Computed properties of Ge4SSe7 (P3m1)

Ge4SSe7 was derived from Sn4SSe7 (P3m1; itself made from SnSe2 by substitution) by replacing Sn by Ge.

How was it computed?
Structure relaxed by rev-vdW-DF2 in the program VASP.

Computing times, on virtual CPUs of a shared server
Method | k-points | One run
rev-vdW-DF2 (VASP) | 11×11×2 | 2.2 min on 12 CPUs
One run is the wall time to compute the 12-atom cell from scratch, at fixed geometry with those k-points, plus any analysis of its bands, orbitals and charges, which differs between methods.

The density of states is a broadened average over interpolated bands, and can be 20% or more from the value at the Fermi level itself. The formation energy's elemental references include the S8 molecule.

What does the calculation predict?
Formation energy (eV/atom): rev-vdW-DF2 gives −0.146
Volume per atom (Å³): rev-vdW-DF2 gives 22.58
Density of states within 0.4 eV of E_F (states/eV per atom): rev-vdW-DF2 gives 0.31

It has no band gap in rev-vdW-DF2, and the states at the Fermi level are mainly Se p.

Where are the atoms?
data_Ge4SSe7
_symmetry_space_group_name_H-M 'P3m1'
_symmetry_Int_Tables_number 156
_cell_length_a 3.596
_cell_length_b 3.596
_cell_length_c 24.191
_cell_angle_alpha 90
_cell_angle_beta 90
_cell_angle_gamma 120
loop_
_atom_site_label
_atom_site_fract_x
_atom_site_fract_y
_atom_site_fract_z
S1 0.6667 0.3333 0.1885
Se1 0.3333 0.6667 0.8143
Se2 0.6667 0.3333 0.94
Se3 0.3333 0.6667 0.5618
Se4 0.6667 0.3333 0.6873
Se5 0.3333 0.6667 0.3081
Se6 0.6667 0.3333 0.4349
Se7 0.3333 0.6667 0.067
Ge1 0 0 0.0038
Ge2 0 0 0.7508
Ge3 0 0 0.4982
Ge4 0 0 0.2454